Computed properties of Ti3PdPt2Si3 (P3m1)

Ti3PdPt2Si3 was modelled from Ti3CoNi2Si3 (P3m1; itself made from NiSi2 by substitution) by replacing Ni by Pt, then replacing Co by Pd.

Structure relaxed by r2SCAN in the program VASP. Relaxed separately: PBEsol (VASP) and the machine-learned potential MACE-MPA-0.

Computing times, on virtual CPUs of a shared AMD EPYC server
Method | k-points | One run
r2SCAN (VASP) | 10×10×3 | not given
r2SCAN (GPAW) | 10×10×3 | 17 min on 8 CPUs
PBEsol (VASP) | 10×10×3 | not given
rMS-RPBEl (VASP) | 10×10×3 | not given
MACE-MPA-0 | n/a | under 1 s on 1 CPU
One run is the wall time to compute the 9-atom cell from scratch, at fixed geometry with those k-points, plus any analysis of its bands, orbitals and charges, which differs between methods.

The density of states is a broadened average over interpolated bands, and can be 20% or more from the value at the Fermi level itself. A review of the runs doubts the density of states, as the average over energy may be far from the value at the Fermi level itself, and can even change the other way.

data_Ti3PdPt2Si3
_symmetry_space_group_name_H-M 'P3m1'
_symmetry_Int_Tables_number 156
_cell_length_a 4.073
_cell_length_b 4.073
_cell_length_c 10.779
_cell_angle_alpha 90
_cell_angle_beta 90
_cell_angle_gamma 120
loop_
_atom_site_label
_atom_site_fract_x
_atom_site_fract_y
_atom_site_fract_z
Si1 0.6667 0.3333 0.9112
Si2 0 0 0.756
Si3 0.3333 0.6667 0.0815
Ti1 0.3333 0.6667 0.5955
Ti2 0.6667 0.3333 0.4208
Ti3 0 0 0.2356
Pd1 0.3333 0.6667 0.3236
Pt1 0 0 0.9926
Pt2 0.6667 0.3333 0.6832

At 0 K, MACE-MPA-0 finds no imaginary vibration in a supercell of 36 atoms.

Formation energy (eV/atom): r2SCAN gives −0.447, PBEsol gives −0.442, MACE-MPA-0 gives −0.413
Volume per atom (Å³): r2SCAN gives 17.21, PBEsol gives 16.90, MACE-MPA-0 gives 17.42
Bulk modulus (GPa): MACE-MPA-0 gives 123
Density of states at E_F (states/eV per atom): r2SCAN gives 0.48, PBEsol gives 0.64

It has no band gap in r2SCAN, and the states at the Fermi level are mainly Ti d.